Relaxed structures: In4N2PAs

In In4N2PAs, every In atom was replaced by Al or Ga. Each began in the structure of In4N2PAs, and the atoms and the lattice relaxed within its symmetry.

In4N2PAs (P-42m), relaxed in r2SCAN (our DFT code):
{"group": "P-42m", "cell": {"a": 5.507, "c": 5.477}, "sites": [["As", "1b", 0.5, 0.5, 0.5], ["In", "4n", 0.2467, 0.2467, 0.2042], ["N", "2e", 0, 0.5, 0], ["P", "1c", 0, 0, 0.5]]}

In4N2PAs (P-42m), relaxed in vdW-DF3-opt2 (Quantum ESPRESSO):
{"group": "P-42m", "cell": {"a": 5.519, "c": 5.515}, "sites": [["As", "1b", 0.5, 0.5, 0.5], ["In", "4n", 0.2464, 0.2464, 0.2041], ["N", "2e", 0, 0.5, 0], ["P", "1c", 0, 0, 0.5]]}

In4N2PAs (P-42m), relaxed in LDA (CP2K):
{"group": "P-42m", "cell": {"a": 5.449, "c": 5.444}, "sites": [["As", "1b", 0.5, 0.5, 0.5], ["In", "4n", 0.2464, 0.2464, 0.2045], ["N", "2e", 0, 0.5, 0], ["P", "1c", 0, 0, 0.5]]}

Al4N2PAs (P-42m), relaxed in r2SCAN (our DFT code):
{"group": "P-42m", "cell": {"a": 4.964, "c": 4.937}, "sites": [["Al", "4n", 0.2465, 0.2465, 0.1917], ["As", "1b", 0.5, 0.5, 0.5], ["N", "2e", 0, 0.5, 0], ["P", "1c", 0, 0, 0.5]]}

Al4N2PAs (P-42m), relaxed in LDA (CP2K):
{"group": "P-42m", "cell": {"a": 4.902, "c": 4.925}, "sites": [["Al", "4n", 0.2457, 0.2457, 0.1901], ["As", "1b", 0.5, 0.5, 0.5], ["N", "2e", 0, 0.5, 0], ["P", "1c", 0, 0, 0.5]]}

Ga4N2PAs (P-42m), relaxed in r2SCAN (our DFT code):
{"group": "P-42m", "cell": {"a": 5.044, "c": 5.011}, "sites": [["As", "1b", 0.5, 0.5, 0.5], ["Ga", "4n", 0.2465, 0.2465, 0.2031], ["N", "2e", 0, 0.5, 0], ["P", "1c", 0, 0, 0.5]]}

Ga4N2PAs (P-42m), relaxed in vdW-DF3-opt2 (Quantum ESPRESSO):
{"group": "P-42m", "cell": {"a": 5.07, "c": 5.047}, "sites": [["As", "1b", 0.5, 0.5, 0.5], ["Ga", "4n", 0.2462, 0.2462, 0.2033], ["N", "2e", 0, 0.5, 0], ["P", "1c", 0, 0, 0.5]]}

Ga4N2PAs (P-42m), relaxed in LDA (CP2K):
{"group": "P-42m", "cell": {"a": 5.005, "c": 4.986}, "sites": [["As", "1b", 0.5, 0.5, 0.5], ["Ga", "4n", 0.2462, 0.2462, 0.203], ["N", "2e", 0, 0.5, 0], ["P", "1c", 0, 0, 0.5]]}
